Relaxed structures: MnSn2

A uniaxial stress strained MnSn2 along [001]. Positive strain is tensile. The atoms and the rest of the lattice relaxed, so that the only stress is the imposed one.

MnSn2 (I4/mcm), +0.8% uniaxial strain along [001], spin-polarized, relaxed in PBEsol (VASP):
{"group": "I4/mcm", "cell": {"a": 6.494, "c": 5.361}, "sites": [["Mn", "4a", 0, 0, 0.25], ["Sn", "8h", 0.1647, 0.3353, 0]]}

MnSn2 (I4/mcm), +1.6% uniaxial strain along [001], spin-polarized, relaxed in PBEsol (VASP):
{"group": "I4/mcm", "cell": {"a": 6.484, "c": 5.404}, "sites": [["Mn", "4a", 0, 0, 0.25], ["Sn", "8h", 0.165, 0.335, 0]]}

MnSn2 (I4/mcm), +2.4% uniaxial strain along [001], spin-polarized, relaxed in PBEsol (VASP):
{"group": "I4/mcm", "cell": {"a": 6.474, "c": 5.446}, "sites": [["Mn", "4a", 0, 0, 0.25], ["Sn", "8h", 0.1653, 0.3347, 0]]}

MnSn2 (I4/mcm), +2.4% uniaxial strain along [001], other dimensions held, spin-polarized, relaxed in PBEsol (VASP):
{"group": "I4/mcm", "cell": {"a": 6.505, "c": 5.446}, "sites": [["Mn", "4a", 0, 0, 0.25], ["Sn", "8h", 0.1654, 0.3346, 0]]}
